Monoclinic Ru2MoNi from first principles

Ru2MoNi was built from Ru2CoNi (P2/m; itself made from CoFe by substitution) by replacing Co by Mo.

PBEsol: plane-wave DFT (VASP), gave the structure
PET-OMat-S: machine-learned potential, relaxed for itself
LAK: meta-GGA DFT (VASP), at the PBEsol geometry

Computing times, on virtual CPUs of a shared server
Method | k-points | One run
PBEsol (VASP) | 14×8×8 | 2.9 min on 2 CPUs
LAK (VASP) | 14×8×8 | 6.3 min on 4 CPUs
PET-OMat-S | n/a | under 1 s on 1 CPU
One run is the wall time to compute the 4-atom cell from scratch, at fixed geometry with those k-points, plus any analysis of its bands, orbitals and charges, which differs between methods.

A machine-learned potential finds that this structure, once disturbed, distorts and gains at least 165 meV per atom. The density of states is a broadened average over interpolated bands, and can be 20% or more from the value at the Fermi level itself. The properties listed below are for a state with no moment on Ni. The Fermi velocity is from interpolated bands, which at times puts it 10 to 20% too low.

The crystal is monoclinic (P2/m). Its primitive cell in fractional coordinates:
a, b, c = 2.613, 4.3, 4.765 Å; α, β, γ = 90°, 95.31°, 90°
Mo 0.5 0 0.5
Ni 0 0 0
Ru 0.7836 0.5 0.2297
Ru 0.2164 0.5 0.7703

At 0 K, PET-OMat-S finds it unstable against strain. In PBEsol it is unstable against its elements.

Method | Formation energy (eV/atom) | Volume per atom (Å³) | Density of states at E_F (states/eV per atom) | Mean Fermi velocity (10⁵ m/s)
PBEsol | 0.212 | 13.33 | 1.14 | 2.9
PET-OMat-S | 0.206 | 13.76 | n/a | n/a
LAK | n/a | n/a | 1.03 | 3.1

It has no band gap in PBEsol, and the states at the Fermi level are mainly Ru d and Ni d.